Relaxed structures: Ga2NAs

Films of Ga2NAs with (11-20) faces were cut to different thicknesses. Each has the bulk's composition, and bare surfaces. Indices refer to the conventional cell of the ordered crystal (P3m1). The in-plane lattice was held at the bulk's, and all atoms relaxed.

Ga2NAs (P3m1), relaxed in PBEsol (VASP):
{"group": "P3m1", "cell": {"a": 3.571, "c": 6.024}, "sites": [["As", "1b", "1/3", "2/3", 0.8667], ["Ga", "1a", 0, 0, 0.0509], ["Ga", "1b", "1/3", "2/3", 0.458], ["N", "1a", 0, 0, 0.3744]]}

The (11-20) surface of Ga2NAs (P3m1), 3.6 Å film, relaxed in PBEsol (VASP):
8
Lattice="6.0238 0 0 0 6.1855 0 0 0 14.7856" pbc="T T F"
As 0.859 3.349 5.947
Ga 2.992 3.351 7.049
N 3.926 1.805 7.396
Ga 5.776 1.804 7.395
N 3.926 4.898 7.39
Ga 5.776 4.897 7.391
Ga 2.992 0.258 7.736
As 0.859 0.256 8.838

The (11-20) surface of Ga2NAs (P3m1), 5.4 Å film, relaxed in PBEsol (VASP):
12
Lattice="6.0238 0 0 0 6.1855 0 0 0 16.5713" pbc="T T F"
As 0.78 2.87 6.026
Ga 5.739 4.911 6.656
N 3.887 5.075 6.782
Ga 2.994 3.423 6.902
As 0.862 0.093 8.286
Ga 3.372 0.07 8.286
N 3.813 2.123 8.286
Ga 5.816 2.271 8.286
Ga 2.994 3.423 9.67
N 3.887 5.075 9.789
Ga 5.739 4.911 9.916
As 0.78 2.87 10.545

The (11-20) surface of Ga2NAs (P3m1), 7.1 Å film, relaxed in PBEsol (VASP):
16
Lattice="6.0238 0 0 0 6.1855 0 0 0 18.3569" pbc="T T F"
As 0.799 2.955 5.855
Ga 5.738 4.847 6.805
Ga 2.901 3.374 7.053
N 3.897 4.98 7.061
Ga 5.784 2.201 7.996
N 3.815 2.089 8.234
As 0.828 0.085 8.362
Ga 3.344 0.087 8.352
As 0.828 3.178 9.995
Ga 3.344 3.18 10.005
N 3.815 5.182 10.123
Ga 5.784 5.293 10.361
Ga 2.901 0.282 11.304
N 3.897 1.887 11.296
Ga 5.738 1.754 11.552
As 0.799 6.048 12.502
